Relaxed structures: Hf2SnSe6

In Hf2SnSe6, every Hf atom was replaced by Ti or Zr. Each began in the structure of Hf2SnSe6, and the atoms and the lattice relaxed within its symmetry.

Hf2SnSe6 (P-31m), relaxed in r2SCAN+D3(BJ) (VASP):
{"group": "P-31m", "cell": {"a": 6.545, "c": 6.261}, "sites": [["Hf", "2c", "1/3", "2/3", 0], ["Se", "6k", 0, 0.3383, 0.2502], ["Sn", "1a", 0, 0, 0]]}

Hf2SnSe6 (P-31m), relaxed in rev-vdW-DF2 (VASP):
{"group": "P-31m", "cell": {"a": 6.567, "c": 6.154}, "sites": [["Hf", "2c", "1/3", "2/3", 0], ["Se", "6k", 0, 0.3423, 0.2588], ["Sn", "1a", 0, 0, 0]]}

Hf2SnSe6 (P-31m), relaxed in BEEF-vdW (VASP):
{"group": "P-31m", "cell": {"a": 6.635, "c": 6.756}, "sites": [["Hf", "2c", "1/3", "2/3", 0], ["Se", "6k", 0, 0.3406, 0.2352], ["Sn", "1a", 0, 0, 0]]}

Hf2SnSe6 (P-31m), relaxed in r2SCAN+rVV10 (VASP):
{"group": "P-31m", "cell": {"a": 6.554, "c": 6.275}, "sites": [["Hf", "2c", "1/3", "2/3", 0], ["Se", "6k", 0, 0.3384, 0.25], ["Sn", "1a", 0, 0, 0]]}

Hf2SnSe6 (P-31m), relaxed in optB88-vdW (SIESTA):
{"group": "P-31m", "cell": {"a": 6.631, "c": 6.147}, "sites": [["Hf", "2c", "1/3", "2/3", 0], ["Se", "6k", 0, 0.345, 0.2591], ["Sn", "1a", 0, 0, 0]]}

Ti2SnSe6 (P-31m), relaxed in rev-vdW-DF2 (VASP):
{"group": "P-31m", "cell": {"a": 6.375, "c": 5.94}, "sites": [["Se", "6k", 0, 0.3554, 0.2611], ["Sn", "1a", 0, 0, 0], ["Ti", "2c", "1/3", "2/3", 0]]}

Zr2SnSe6 (P-31m), relaxed in rev-vdW-DF2 (VASP):
{"group": "P-31m", "cell": {"a": 6.604, "c": 6.134}, "sites": [["Se", "6k", 0, 0.3403, 0.2614], ["Sn", "1a", 0, 0, 0], ["Zr", "2c", "1/3", "2/3", 0]]}

Zr2SnSe6 (P-31m), relaxed in BEEF-vdW (VASP):
{"group": "P-31m", "cell": {"a": 6.677, "c": 6.748}, "sites": [["Se", "6k", 0, 0.3384, 0.2368], ["Sn", "1a", 0, 0, 0], ["Zr", "2c", "1/3", "2/3", 0]]}

Zr2SnSe6 (P-31m), relaxed in r2SCAN+rVV10 (VASP):
{"group": "P-31m", "cell": {"a": 6.605, "c": 6.261}, "sites": [["Se", "6k", 0, 0.3357, 0.2522], ["Sn", "1a", 0, 0, 0], ["Zr", "2c", "1/3", "2/3", 0]]}

Zr2SnSe6 (P-31m), relaxed in optB88-vdW (SIESTA):
{"group": "P-31m", "cell": {"a": 6.661, "c": 6.144}, "sites": [["Se", "6k", 0, 0.343, 0.2618], ["Sn", "1a", 0, 0, 0], ["Zr", "2c", "1/3", "2/3", 0]]}

Ti2SnSe6 (P-31m), held on the lattice of Hf2SnSe6, relaxed in r2SCAN+D3(BJ) (VASP):
{"group": "P-31m", "cell": {"a": 6.546, "c": 6.26}, "sites": [["Se", "6k", 0, 0.348, 0.2379], ["Sn", "1a", 0, 0, 0], ["Ti", "2c", "1/3", "2/3", 0]]}

Ti2SnSe6 (P-31m), held on the lattice of Hf2SnSe6, relaxed in rev-vdW-DF2 (VASP):
{"group": "P-31m", "cell": {"a": 6.579, "c": 6.099}, "sites": [["Se", "6k", 0, 0.3548, 0.2474], ["Sn", "1a", 0, 0, 0], ["Ti", "2c", "1/3", "2/3", 0]]}
